Relaxed structures: CoAl

Hydrostatic pressure was applied to CoAl. The atoms and the lattice relaxed at each pressure.

CoAl (Pm-3m), at 3 GPa, relaxed in PBEsol (Quantum ESPRESSO):
{"group": "Pm-3m", "cell": {"a": 2.808}, "sites": [["Al", "1a", 0, 0, 0], ["Co", "1b", 0.5, 0.5, 0.5]]}

CoAl (Pm-3m), at 3 GPa, relaxed in LDA (CP2K):
{"group": "Pm-3m", "cell": {"a": 2.775}, "sites": [["Al", "1a", 0, 0, 0], ["Co", "1b", 0.5, 0.5, 0.5]]}

CoAl (Pm-3m), at 6 GPa, relaxed in PBEsol (Quantum ESPRESSO):
{"group": "Pm-3m", "cell": {"a": 2.795}, "sites": [["Al", "1a", 0, 0, 0], ["Co", "1b", 0.5, 0.5, 0.5]]}

CoAl (Pm-3m), at 9 GPa, relaxed in PBEsol (Quantum ESPRESSO):
{"group": "Pm-3m", "cell": {"a": 2.783}, "sites": [["Al", "1a", 0, 0, 0], ["Co", "1b", 0.5, 0.5, 0.5]]}

CoAl (Pm-3m), at 9 GPa, relaxed in LDA (CP2K):
{"group": "Pm-3m", "cell": {"a": 2.751}, "sites": [["Al", "1a", 0, 0, 0], ["Co", "1b", 0.5, 0.5, 0.5]]}

CoAl (Pm-3m), at 12 GPa, relaxed in PBEsol (Quantum ESPRESSO):
{"group": "Pm-3m", "cell": {"a": 2.771}, "sites": [["Al", "1a", 0, 0, 0], ["Co", "1b", 0.5, 0.5, 0.5]]}

CoAl (Pm-3m), at 12 GPa, relaxed in PBE (VASP):
{"group": "Pm-3m", "cell": {"a": 2.795}, "sites": [["Al", "1a", 0, 0, 0], ["Co", "1b", 0.5, 0.5, 0.5]]}

CoAl (Pm-3m), at 12 GPa, relaxed in r2SCAN (VASP):
{"group": "Pm-3m", "cell": {"a": 2.771}, "sites": [["Al", "1a", 0, 0, 0], ["Co", "1b", 0.5, 0.5, 0.5]]}

CoAl (Pm-3m), at 12 GPa, relaxed in LDA (CP2K):
{"group": "Pm-3m", "cell": {"a": 2.74}, "sites": [["Al", "1a", 0, 0, 0], ["Co", "1b", 0.5, 0.5, 0.5]]}
